Hf3TiSe8 (P-3m1)

This crystal was modelled from HfSe2 (P-3m1) by replacing 25% of the Hf by Ti in an ordered pattern.

Method
r2SCAN+D3(BJ): meta-GGA DFT (VASP), gave the structure
HSE06+D3(BJ): hybrid DFT (VASP), at the r2SCAN+D3(BJ) geometry
rev-vdW-DF2: plane-wave DFT (VASP), relaxed for itself
LAK: meta-GGA DFT (VASP), at the r2SCAN+D3(BJ) geometry

Computing times, on virtual CPUs of a shared Intel Xeon server
Method | k-points | One run
r2SCAN+D3(BJ) (VASP) | 5×5×5 | not given
r2SCAN+D3(BJ) (GPAW) | 5×5×5 | 9.4 min on 8 CPUs
rev-vdW-DF2 (VASP) | 5×5×5 | not given
LAK (VASP) | 5×5×5 | not given
HSE06+D3(BJ) (VASP) | 3×3×3 | not given
One run is the wall time to compute the 12-atom cell from scratch, at fixed geometry with those k-points, plus any analysis of its bands, orbitals and charges, which differs between methods.

The density of states is a broadened average over interpolated bands, and can be 20% or more from the value at the Fermi level itself.

Structure
The crystal is trigonal, P-3m1 (No. 164), with a = 7.398 Å, c = 6.149 Å. Its sites are Se 6i (0.1623, 0.3246, 0.249), 2d (2/3, 1/3, 0.256); Ti 1a (0, 0, 0); Hf 3e (0, 1/2, 0).

Properties
Property | Method and value
Band gap (eV) | r2SCAN+D3(BJ) gives 0.37, HSE06+D3(BJ) gives 0.76, rev-vdW-DF2 gives 0.00, LAK gives 0.53
Formation energy (eV/atom) | r2SCAN+D3(BJ) gives −1.490, rev-vdW-DF2 gives −1.288
Volume per atom (Å³) | r2SCAN+D3(BJ) gives 24.29, rev-vdW-DF2 gives 23.99
Density of states within 0.4 eV of E_F (states/eV per atom) | rev-vdW-DF2 gives 0.22

In r2SCAN+D3(BJ) the gap is indirect; the valence edge is mainly Se p; the conduction edge is mainly Ti d and Hf d. Local-orbital LDA in the program SIESTA disagrees on the volume per atom, giving 22.11 Å³.

Stability
Its r2SCAN+D3(BJ) energy of mixing from HfSe2 and TiSe2 in the P-3m1 structure is +11 meV/atom.